Relaxed structures: InTeF

In InTeF, every In atom was replaced by Al or Lu. Each began in the structure of InTeF, and the atoms and the lattice relaxed within its symmetry.

InTeF (P-1), relaxed in r2SCAN+D3(BJ) (GPAW):
{"group": "P-1", "cell": {"a": 4.198, "b": 5.88, "c": 6.661, "alpha": 68.17, "beta": 88.0, "gamma": 86.39}, "sites": [["F", "2i", 0.2308, 0.6294, 0.393], ["In", "2i", 0.2125, 0.2603, 0.438], ["Te", "2i", 0.2662, 0.827, 0.8149]]}

AlTeF (P-1), relaxed in r2SCAN+D3(BJ) (GPAW):
{"group": "P-1", "cell": {"a": 4.026, "b": 5.507, "c": 6.635, "alpha": 70.07, "beta": 85.4, "gamma": 80.8}, "sites": [["Al", "2i", 0.143, 0.2645, 0.4449], ["F", "2i", 0.1993, 0.6011, 0.3843], ["Te", "2i", 0.2932, 0.8355, 0.7852]]}

LuTeF (started in Cmcm), relaxed in r2SCAN+D3(BJ) (GPAW):
{"group": "P-1", "cell": {"a": 4.096, "b": 5.903, "c": 6.44, "alpha": 117.28, "beta": 90.01, "gamma": 90.0}, "sites": [["F", "2i", 0.25, 0.5574, 0.1151], ["Lu", "2i", 0.25, 0.3585, 0.7171], ["Te", "2i", 0.2501, 0.8432, 0.6865]]}

LuTeF (P-1), held on the lattice of InTeF, relaxed in rev-vdW-DF2 (VASP):
{"group": "P-1", "cell": {"a": 4.205, "b": 5.873, "c": 6.59, "alpha": 68.6, "beta": 89.95, "gamma": 89.18}, "sites": [["F", "2i", 0.2488, 0.6363, 0.444], ["Lu", "2i", 0.2486, 0.2796, 0.4255], ["Te", "2i", 0.2502, 0.8491, 0.8341]]}

LuTeF (P-1), held on the lattice of InTeF, relaxed in r2SCAN+D3(BJ) (GPAW):
{"group": "P-1", "cell": {"a": 4.199, "b": 5.88, "c": 6.66, "alpha": 68.18, "beta": 87.96, "gamma": 86.39}, "sites": [["F", "2i", 0.247, 0.6334, 0.4451], ["Lu", "2i", 0.2442, 0.2815, 0.4244], ["Te", "2i", 0.2402, 0.8487, 0.8284]]}
